Computed properties of Fe4S3Te (P4mm)

The starting structure is that of FeS (P4/nmm), with 1/4 of the S replaced by Te in one ordered arrangement.

Method
Structure relaxed by PBE+D3(BJ) in the program VASP.

Computing times, on virtual CPUs of a shared server
Method | k-points | One run
PBE+D3(BJ) (VASP) | 11×11×4 | 2.9 min on 8 CPUs
One run is the wall time to compute the 8-atom cell from scratch, at fixed geometry with those k-points, plus any analysis of its bands, orbitals and charges, which differs between methods.

The density of states is a broadened average over interpolated bands, and can be 20% or more from the value at the Fermi level itself. The formation energy's elemental references include the S8 molecule. The spins were started parallel, and another order may lie lower.

Structure
The crystal is tetragonal (P4mm). Its primitive cell in JSON:
{"lattice_angstrom": [[-3.6149, 0.0, 0.0], [0.0, -3.6149, 0.0], [0.0, 0.0, 10.1736]], "species": ["S", "S", "S", "Fe", "Fe", "Fe", "Fe", "Te"], "fractional": [[0.5, 0.5, 0.128], [0.0, 0.0, 0.3633], [0.0, 0.0, 0.894], [0.5, 0.0, 0.0114], [0.0, 0.5, 0.0114], [0.5, 0.0, 0.4755], [0.0, 0.5, 0.4755], [0.5, 0.5, 0.641]]}

Properties
Property | PBE+D3(BJ)
Formation energy (eV/atom) | −0.445
Spin moment per atom (μB) | 0.04
Volume per atom (Å³) | 16.62
Density of states at E_F (states/eV per atom) | 0.63

It has no band gap in PBE+D3(BJ), and the states at the Fermi level are mainly Fe d.